Relaxed structures: CsRbZnTe

In CsRbZnTe, every Te atom was replaced by S or Se. Each began in the structure of CsRbZnTe, and the atoms and the lattice relaxed within its symmetry.

CsRbZnTe (F-43m), relaxed in PBEsol (our DFT code):
{"group": "F-43m", "cell": {"a": 8.606}, "sites": [["Cs", "4a", 0, 0, 0], ["Rb", "4b", 0, 0, 0.5], ["Te", "4d", 0.25, 0.25, 0.75], ["Zn", "4c", 0.25, 0.25, 0.25]]}

CsRbZnTe (F-43m), relaxed in PBEsol+D3(BJ) (VASP):
{"group": "F-43m", "cell": {"a": 8.386}, "sites": [["Cs", "4a", 0, 0, 0], ["Rb", "4b", 0, 0, 0.5], ["Te", "4c", 0.25, 0.25, 0.25], ["Zn", "4d", 0.25, 0.25, 0.75]]}

CsRbZnTe (F-43m), relaxed in r2SCAN+D3(BJ)-ATM (our DFT code):
{"group": "F-43m", "cell": {"a": 8.732}, "sites": [["Cs", "4a", 0, 0, 0], ["Rb", "4b", 0, 0, 0.5], ["Te", "4c", 0.25, 0.25, 0.25], ["Zn", "4d", 0.25, 0.25, 0.75]]}

CsRbZnTe (started in F-43m), relaxed in WC (SIESTA):
{"group": "I-4m2", "cell": {"a": 5.957, "c": 8.423}, "sites": [["Cs", "2a", 0, 0, 0], ["Rb", "2b", 0, 0, 0.5], ["Te", "2d", 0, 0.5, 0.75], ["Zn", "2c", 0, 0.5, 0.25]]}

CsRbZnS (F-43m), unstable to distortion according to a learned potential, relaxed in PBEsol (our DFT code):
{"group": "F-43m", "cell": {"a": 8.047}, "sites": [["Cs", "4a", 0, 0, 0], ["Rb", "4b", 0, 0, 0.5], ["S", "4c", 0.25, 0.25, 0.25], ["Zn", "4d", 0.25, 0.25, 0.75]]}

CsRbZnS (started in F-43m), unstable to distortion according to a learned potential, relaxed in WC (SIESTA):
{"group": "I-4m2", "cell": {"a": 5.579, "c": 7.888}, "sites": [["Cs", "2a", 0, 0, 0], ["Rb", "2b", 0, 0, 0.5], ["S", "2d", 0, 0.5, 0.75], ["Zn", "2c", 0, 0.5, 0.25]]}

CsRbZnSe (F-43m), unstable to distortion according to a learned potential, relaxed in PBEsol (our DFT code):
{"group": "F-43m", "cell": {"a": 8.242}, "sites": [["Cs", "4a", 0, 0, 0], ["Rb", "4b", 0, 0, 0.5], ["Se", "4c", 0.25, 0.25, 0.25], ["Zn", "4d", 0.25, 0.25, 0.75]]}

CsRbZnSe (F-43m), unstable to distortion according to a learned potential, relaxed in PBEsol+D3(BJ) (VASP):
{"group": "F-43m", "cell": {"a": 8.041}, "sites": [["Cs", "4a", 0, 0, 0], ["Rb", "4b", 0, 0, 0.5], ["Se", "4c", 0.25, 0.25, 0.25], ["Zn", "4d", 0.25, 0.25, 0.75]]}

CsRbZnSe (F-43m), unstable to distortion according to a learned potential, relaxed in r2SCAN+D3(BJ)-ATM (our DFT code):
{"group": "F-43m", "cell": {"a": 8.35}, "sites": [["Cs", "4a", 0, 0, 0], ["Rb", "4b", 0, 0, 0.5], ["Se", "4c", 0.25, 0.25, 0.25], ["Zn", "4d", 0.25, 0.25, 0.75]]}

CsRbZnSe (F-43m), unstable to distortion according to a learned potential, relaxed in WC (SIESTA):
{"group": "F-43m", "cell": {"a": 8.071}, "sites": [["Cs", "4a", 0, 0, 0], ["Rb", "4b", 0, 0, 0.5], ["Se", "4d", 0.25, 0.25, 0.75], ["Zn", "4c", 0.25, 0.25, 0.25]]}

CsRbZnSe (F-43m), held on the lattice of CsRbZnTe, relaxed in r2SCAN (our DFT code):
{"group": "F-43m", "cell": {"a": 8.81}, "sites": [["Cs", "4c", 0.25, 0.25, 0.25], ["Rb", "4d", 0.25, 0.25, 0.75], ["Se", "4a", 0, 0, 0], ["Zn", "4b", 0, 0, 0.5]]}

CsRbZnSe (started in F-43m), held on the lattice of CsRbZnTe, relaxed in PBEsol (our DFT code):
{"group": "Imm2", "cell": {"a": 6.084, "b": 6.084, "c": 8.609}, "sites": [["Cs", "2a", 0, 0, 0], ["Rb", "2a", 0, 0, 0.5], ["Se", "2b", 0, 0.5, 0.2499], ["Zn", "2b", 0, 0.5, 0.7501]]}

CsRbZnSe (F-43m), held on the lattice of CsRbZnTe, relaxed in WC (SIESTA):
{"group": "F-43m", "cell": {"a": 8.424}, "sites": [["Cs", "4a", 0, 0, 0], ["Rb", "4b", 0, 0, 0.5], ["Se", "4c", 0.25, 0.25, 0.25], ["Zn", "4d", 0.25, 0.25, 0.75]]}
